Relaxed structures: ZnSe

In ZnSe, one Zn atom in 16 was replaced by C, Nb or Rh. All runs used one cell of 32 atoms, in which the atoms and the lattice relaxed.

ZnSe (F-43m), relaxed in HISS:
{"group": "F-43m", "cell": {"a": 5.663}, "sites": [["Se", "4d", 0.25, 0.25, 0.75], ["Zn", "4a", 0, 0, 0]]}

C substituting for Zn in ZnSe (F-43m), 1 in 16, relaxed in r2SCAN:
{"group": "I-43m", "cell": {"a": 11.283}, "sites": [["C", "2a", 0, 0, 0], ["Se", "8c", 0.1181, 0.1181, 0.8819], ["Se", "24g", 0.1245, 0.374, 0.626], ["Zn", "6b", 0, 0, 0.5], ["Zn", "24g", 0.0004, 0.2476, 0.2476]]}

C substituting for Zn in ZnSe (F-43m), 1 in 16, relaxed in PBEsol:
{"group": "I-43m", "cell": {"a": 11.214}, "sites": [["C", "2a", 0, 0, 0], ["Se", "8c", 0.1169, 0.1169, 0.8831], ["Se", "24g", 0.1244, 0.3739, 0.6261], ["Zn", "6b", 0, 0, 0.5], ["Zn", "24g", 0.0003, 0.2473, 0.2473]]}

C substituting for Zn in ZnSe (F-43m), 1 in 16, relaxed in r2SCAN+D3(BJ):
{"group": "I-43m", "cell": {"a": 11.224}, "sites": [["C", "2a", 0, 0, 0], ["Se", "8c", 0.118, 0.118, 0.882], ["Se", "24g", 0.1244, 0.3739, 0.6261], ["Zn", "6b", 0, 0, 0.5], ["Zn", "24g", 0.0003, 0.2476, 0.2476]]}

C substituting for Zn in ZnSe (F-43m), 1 in 16, relaxed in HISS:
{"group": "I-43m", "cell": {"a": 11.27}, "sites": [["C", "2a", 0, 0, 0], ["Se", "8c", 0.1172, 0.1172, 0.8828], ["Se", "24g", 0.1244, 0.3739, 0.6261], ["Zn", "6b", 0, 0, 0.5], ["Zn", "24g", 0.0006, 0.2474, 0.2474]]}

Nb substituting for Zn in ZnSe (F-43m), 1 in 16, spin-polarized, relaxed in r2SCAN:
{"group": "I-43m", "cell": {"a": 11.396}, "sites": [["Nb", "2a", 0, 0, 0], ["Se", "8c", 0.1309, 0.1309, 0.8691], ["Se", "24g", 0.1239, 0.1239, 0.3744], ["Zn", "6b", 0, 0, 0.5], ["Zn", "24g", 0.0003, 0.2525, 0.2525]]}

Nb substituting for Zn in ZnSe (F-43m), 1 in 16, spin-polarized, relaxed in PBEsol:
{"group": "I-43m", "cell": {"a": 11.328}, "sites": [["Nb", "2a", 0, 0, 0], ["Se", "8c", 0.1296, 0.1296, 0.8704], ["Se", "24g", 0.1241, 0.1241, 0.3745], ["Zn", "6b", 0, 0, 0.5], ["Zn", "24g", 0.0006, 0.2524, 0.2524]]}

Nb substituting for Zn in ZnSe (F-43m), 1 in 16, spin-polarized, relaxed in r2SCAN+D3(BJ):
{"group": "I-43m", "cell": {"a": 11.335}, "sites": [["Nb", "2a", 0, 0, 0], ["Se", "8c", 0.1311, 0.1311, 0.8689], ["Se", "24g", 0.1239, 0.1239, 0.3744], ["Zn", "6b", 0, 0, 0.5], ["Zn", "24g", 0.0004, 0.2526, 0.2526]]}

Rh substituting for Zn in ZnSe (F-43m), 1 in 16, spin-polarized, relaxed in r2SCAN:
{"group": "I-43m", "cell": {"a": 11.344}, "sites": [["Rh", "2a", 0, 0, 0], ["Se", "8c", 0.1269, 0.1269, 0.8731], ["Se", "24g", 0.1246, 0.1246, 0.3747], ["Zn", "6b", 0, 0, 0.5], ["Zn", "24g", 0.0001, 0.2507, 0.7493]]}

Rh substituting for Zn in ZnSe (F-43m), 1 in 16, spin-polarized, relaxed in PBEsol:
{"group": "I-43m", "cell": {"a": 11.271}, "sites": [["Rh", "2a", 0, 0, 0], ["Se", "8c", 0.1254, 0.1254, 0.8746], ["Se", "24g", 0.1248, 0.1248, 0.3747], ["Zn", "6b", 0, 0, 0.5], ["Zn", "24g", 0.0003, 0.2503, 0.7497]]}

Rh substituting for Zn in ZnSe (F-43m), 1 in 16, spin-polarized, relaxed in r2SCAN+D3(BJ):
{"group": "I-43m", "cell": {"a": 11.285}, "sites": [["Rh", "2a", 0, 0, 0], ["Se", "8c", 0.127, 0.127, 0.873], ["Se", "24g", 0.1246, 0.1246, 0.3747], ["Zn", "6b", 0, 0, 0.5], ["Zn", "24g", 0.0001, 0.2507, 0.7493]]}

Rh substituting for Zn in ZnSe (F-43m), 1 in 16, spin-polarized, relaxed in HISS:
{"group": "I-43m", "cell": {"a": 11.348}, "sites": [["Rh", "2a", 0, 0, 0], ["Se", "8c", 0.1279, 0.1279, 0.8721], ["Se", "24g", 0.1246, 0.1246, 0.3748], ["Zn", "6b", 0, 0, 0.5], ["Zn", "24g", 0, 0.251, 0.251]]}
